Relaxed structures: Si3C2Ge

In Si3C2Ge, every Si atom was replaced by Sn or Pb. Each began in the structure of Si3C2Ge, and the atoms and the lattice relaxed within its symmetry.

Si3C2Ge (I-4m2), relaxed in LDA:
{"group": "I-4m2", "cell": {"a": 3.315, "c": 14.565}, "sites": [["C", "4e", 0, 0, 0.3268], ["Ge", "2d", 0, 0.5, 0.75], ["Si", "2a", 0, 0, 0], ["Si", "4f", 0, 0.5, 0.1042]]}

Sn3C2Ge (I-4m2), relaxed in LDA:
{"group": "I-4m2", "cell": {"a": 3.264, "c": 21.43}, "sites": [["C", "4e", 0, 0, 0.301], ["Ge", "2d", 0, 0.5, 0.75], ["Sn", "2a", 0, 0, 0], ["Sn", "4f", 0, 0.5, 0.1342]]}

Pb3C2Ge (I-4m2), relaxed in LDA:
{"group": "I-4m2", "cell": {"a": 3.292, "c": 22.552}, "sites": [["C", "4e", 0, 0, 0.2975], ["Ge", "2d", 0, 0.5, 0.75], ["Pb", "2a", 0, 0, 0], ["Pb", "4f", 0, 0.5, 0.1322]]}
